Relaxed structures: ScB12

Films of ScB12 with (001) faces were cut to different thicknesses. Each has the bulk's composition, and bare surfaces. The in-plane lattice was held at the bulk's, and all atoms relaxed.

The (001) surface of ScB12 (Fm-3m), 3.7 Å film, relaxed in PBEsol (GPAW):
13
Lattice="5.2112 0 0 0 5.2112 0 0 0 15.4943" pbc="T T F"
B 0.826 0.826 6.51
B 4.385 0.826 6.51
B 0.826 4.385 6.51
B 4.385 4.385 6.51
B 1.784 0 7.747
B 3.427 0 7.747
B 0 1.784 7.747
Sc 2.606 2.606 7.747
B 0 3.427 7.747
B 0.826 0.826 8.984
B 4.385 0.826 8.984
B 0.826 4.385 8.984
B 4.385 4.385 8.984

The (001) surface of ScB12 (Fm-3m), 7.4 Å film, relaxed in PBEsol (GPAW):
26
Lattice="5.2112 0 0 0 5.2112 0 0 0 19.1792" pbc="T T F"
B 0.832 0.832 6.575
B 4.38 0.832 6.575
B 0.832 4.38 6.575
B 4.38 4.38 6.575
B 1.79 0 7.744
B 3.421 0 7.744
B 0 1.79 7.744
B 0 3.421 7.744
Sc 2.606 2.606 7.904
B 0.874 0.874 9.004
B 4.337 0.874 9.004
B 0.874 4.337 9.004
B 4.337 4.337 9.004
B 1.731 1.731 10.175
B 3.48 1.731 10.175
B 1.731 3.48 10.175
B 3.48 3.48 10.175
Sc 0 0 11.275
B 2.606 0.815 11.435
B 0.815 2.606 11.435
B 4.396 2.606 11.435
B 2.606 4.396 11.435
B 1.774 1.774 12.605
B 3.437 1.774 12.605
B 1.774 3.437 12.605
B 3.437 3.437 12.605

The (001) surface of ScB12 (Fm-3m), 11.1 Å film, relaxed in PBEsol (GPAW):
39
Lattice="5.2112 0 0 0 5.2112 0 0 0 22.8641" pbc="T T F"
B 0.83 0.83 6.568
B 4.381 0.83 6.568
B 0.83 4.381 6.568
B 4.381 4.381 6.568
B 1.789 0 7.739
B 3.422 0 7.739
B 0 1.789 7.739
B 0 3.422 7.739
Sc 2.606 2.606 7.907
B 0.876 0.876 8.993
B 4.336 0.876 8.993
B 0.876 4.336 8.993
B 4.336 4.336 8.993
B 1.727 1.727 10.169
B 3.484 1.727 10.169
B 1.727 3.484 10.169
B 3.484 3.484 10.169
Sc 0 0 11.432
B 2.606 0.842 11.432
B 0.842 2.606 11.432
B 4.369 2.606 11.432
B 2.606 4.369 11.432
B 1.727 1.727 12.695
B 3.484 1.727 12.695
B 1.727 3.484 12.695
B 3.484 3.484 12.695
B 0.876 0.876 13.871
B 4.336 0.876 13.871
B 0.876 4.336 13.871
B 4.336 4.336 13.871
Sc 2.606 2.606 14.957
B 1.789 0 15.125
B 3.422 0 15.125
B 0 1.789 15.125
B 0 3.422 15.125
B 0.83 0.83 16.297
B 4.381 0.83 16.297
B 0.83 4.381 16.297
B 4.381 4.381 16.297
